Crystal record: ZrAl2Ru3 (P-3m1)

ZrAl2Ru3 was built from ZrRu (Pm-3m) by replacing 66.7% of the Zr by Al in an ordered pattern.

PBEsol: plane-wave DFT (VASP), gave the structure

Computing times, on virtual CPUs of a shared server
Method | k-points | One run
PBEsol (VASP) | 9×9×6 | 94 s on 1 CPU
One run is the wall time to compute the 6-atom cell from scratch, at fixed geometry with those k-points, plus any analysis of its bands, orbitals and charges, which differs between methods.

The plasma energy is the unscreened one, from the bands' slopes on the Fermi surface, which was sampled on a fine grid of its own, and not on the k-mesh. It is not the plasmon's energy, which is shifted by transitions between bands. Among metals that have been measured, Drude fits to optical data mostly come within 10% of such values for simple and noble metals. They are up to about 40% lower for transition metals and their compounds, and lower still for strongly correlated ones. The mean over directions is a root mean square. The product ρλ of resistivity and mean free path follows from the Fermi surface alone, which was sampled on a fine grid of its own, and not on the k-mesh. It assumes one mean free path λ for all electrons, and gives neither ρ nor λ by itself. The smaller it is, the less resistivity a thin film's or wire's surfaces add. As a guide to real films it is rough: among metals that have been measured, fits to resistivity against thickness match it for some, and are larger for most, at times tenfold. The mean over directions is a harmonic one.

The crystal is trigonal (P-3m1). Its primitive cell in extended XYZ format, in Å:
6
Lattice="3.0785 0 3.0785 0 3.0785 3.0785 -3.0513 -3.0513 3.0513" pbc="T T T"
Al -1.502 -1.502 4.581
Al 1.529 1.529 4.628
Zr -1.526 -1.526 1.526
Ru 0 0 0
Ru 0.061 0.061 3.017
Ru -0.034 -0.034 6.191

Formation energy (eV/atom): PBEsol gives −0.654
Volume per atom (Å³): PBEsol gives 14.46
Drude plasma energy (mean over directions), in eV: PBEsol gives 4.47
Resistivity times mean free path, ρλ (mean over directions), in 10⁻¹⁶ Ω m²: PBEsol gives 11.4

It has no band gap in PBEsol, and the states at the Fermi level are mainly Ru d.

At 0 K, PBEsol finds no imaginary vibration at the zone centre.